Computed properties of Zn4TeSe3 (R-3m)

This crystal was modelled from ZnTe (R-3m) by replacing 75% of the Te by Se in an ordered pattern.

HSE06+D3: hybrid DFT (VASP), gave the structure
r2SCAN+D3(BJ): meta-GGA DFT (our DFT code), relaxed for itself
PET-MAD-S 1.6+D3(BJ): machine-learned potential, relaxed for itself

Computing times, on virtual CPUs of a shared AMD EPYC server
Method | k-points | One run
HSE06+D3 (VASP) | 2×2×2 | not given
r2SCAN+D3(BJ) (our DFT code) | 3×3×3 | 50 s on 1 CPU
GLLB-SC (GPAW) | 3×3×3 | not given
sX-LDA (VASP) | 2×2×2 | not given
PET-MAD-S 1.6+D3(BJ) | n/a | under 1 s on 1 CPU
One run is the wall time to compute the 16-atom cell from scratch, at fixed geometry with those k-points, plus any analysis of its bands, orbitals and charges, which differs between methods. Semilocal runs correct the energies, forces and stresses of HSE06+D3 (VASP) for a coarse k-mesh, and a single run's time leaves them out.

Spin-orbit coupling is left out of the properties listed below, though the crystal holds Te. HSE06+D3 (VASP): In tests on layered crystals, this functional mostly had a layer's own lattice within 1%, but put the layers 2 to 3% too far apart. The HSE06+D3 k-mesh is coarse, which can put its gap about 0.05 eV off.

data_Zn4TeSe3
_symmetry_space_group_name_H-M 'R-3m'
_symmetry_Int_Tables_number 166
_cell_length_a 8.218
_cell_length_b 8.218
_cell_length_c 20.211
_cell_angle_alpha 90
_cell_angle_beta 90
_cell_angle_gamma 120
loop_
_atom_site_label
_atom_site_fract_x
_atom_site_fract_y
_atom_site_fract_z
Zn1 0.329 0.1645 0.0482
Zn2 0 0 0.3785
Se1 0.168 0.3359 0.0809
Te1 0 0 0.2355

Band gap (eV): HSE06+D3 gives 2.15, r2SCAN+D3(BJ) gives 1.66
Formation energy (eV/atom): r2SCAN+D3(BJ) gives −0.618, PET-MAD-S 1.6+D3(BJ) gives −0.656
Volume per atom (Å³): HSE06+D3 gives 24.63, r2SCAN+D3(BJ) gives 24.15, PET-MAD-S 1.6+D3(BJ) gives 23.70
Bulk modulus (GPa): PET-MAD-S 1.6+D3(BJ) gives 32

In HSE06+D3 the valence edge is mainly Se p and Te p; the conduction edge is mainly Zn s. rVV10 in our DFT code disagrees on the band gap, giving 0.86 eV. Local-orbital LDA in the program CP2K disagrees on the band gap, giving 0.93 eV.

At 0 K, rVV10 in our DFT code finds no imaginary vibration at the zone centre. Its HSE06+D3 energy of mixing from ZnTe and ZnSe in the R-3m structure is +7 meV/atom.